Relaxed structures: TiMoGe2Si2

Films of TiMoGe2Si2 with (100) faces were cut to different thicknesses. Each has the bulk's composition, and bare surfaces. Indices refer to the conventional cell of the ordered crystal (C2). The in-plane lattice was held at the bulk's, and all atoms relaxed.

TiMoGe2Si2 (C2), relaxed in PBEsol (GPAW):
{"group": "C2", "cell": {"a": 4.76, "b": 8.372, "c": 4.926, "beta": 118.63}, "sites": [["Ge", "2a", 0, 0.1619, 0], ["Ge", "2b", 0, 0.9056, 0.5], ["Mo", "2a", 0, 0.5017, 0], ["Si", "2a", 0, 0.8373, 0], ["Si", "2b", 0, 0.5927, 0.5], ["Ti", "2b", 0, 0.2508, 0.5]]}

The (100) surface of TiMoGe2Si2 (C2), 4.2 Å film, relaxed in PBEsol (GPAW):
12
Lattice="8.3715 0 0 0 4.9259 0 0 0 15.0891" pbc="T T F"
Ge 4.682 4 6.011
Ge 2.54 1.044 6.303
Si 5.988 1.797 6.33
Si 7.827 3.558 6.705
Ti 1.981 3.498 6.894
Mo 0.005 1.095 7.011
Mo 4.191 2.337 8.078
Ti 6.167 4.861 8.195
Si 3.641 4.8 8.384
Si 1.802 1.636 8.759
Ge 6.726 2.389 8.786
Ge 0.496 4.359 9.078

The (100) surface of TiMoGe2Si2 (C2), 6.3 Å film, relaxed in PBEsol (GPAW):
18
Lattice="8.3715 0 0 0 4.9259 0 0 0 17.1782" pbc="T T F"
Ge 4.741 3.646 6.289
Ge 2.756 1.138 6.397
Si 7.719 3.663 6.43
Si 5.758 1.295 6.474
Ti 2.01 3.58 6.518
Mo 0.002 1.174 6.65
Si 1.415 2.288 8.589
Mo 4.207 2.288 8.589
Ge 7.025 2.288 8.589
Ge 0.783 4.751 8.589
Si 3.465 4.751 8.589
Ti 6.2 4.751 8.589
Mo 0.002 3.403 10.528
Si 7.719 0.914 10.749
Ti 2.01 0.997 10.66
Si 5.758 3.282 10.704
Ge 2.756 3.439 10.782
Ge 4.741 0.931 10.89

The (100) surface of TiMoGe2Si2 (C2), 8.4 Å film, relaxed in PBEsol (GPAW):
24
Lattice="8.3715 0 0 0 4.9259 0 0 0 19.2674" pbc="T T F"
Ge 4.769 3.74 6.187
Ge 2.645 1.108 6.331
Si 5.794 1.421 6.407
Si 7.744 3.564 6.465
Ti 2.003 3.547 6.609
Mo 8.368 1.093 6.756
Ti 6.254 4.748 8.431
Si 3.451 4.769 8.431
Mo 4.168 2.295 8.45
Si 1.412 2.159 8.637
Ge 7.03 2.296 8.632
Ge 0.775 4.627 8.695
Ge 4.961 1.094 10.572
Ge 2.845 3.425 10.635
Si 5.598 3.562 10.631
Ti 2.068 0.973 10.837
Si 7.637 0.952 10.836
Mo 8.354 3.426 10.817
Mo 4.182 4.628 12.512
Ti 6.189 2.174 12.659
Si 3.558 2.157 12.803
Si 1.608 4.3 12.86
Ge 6.831 4.613 12.936
Ge 0.583 1.981 13.081
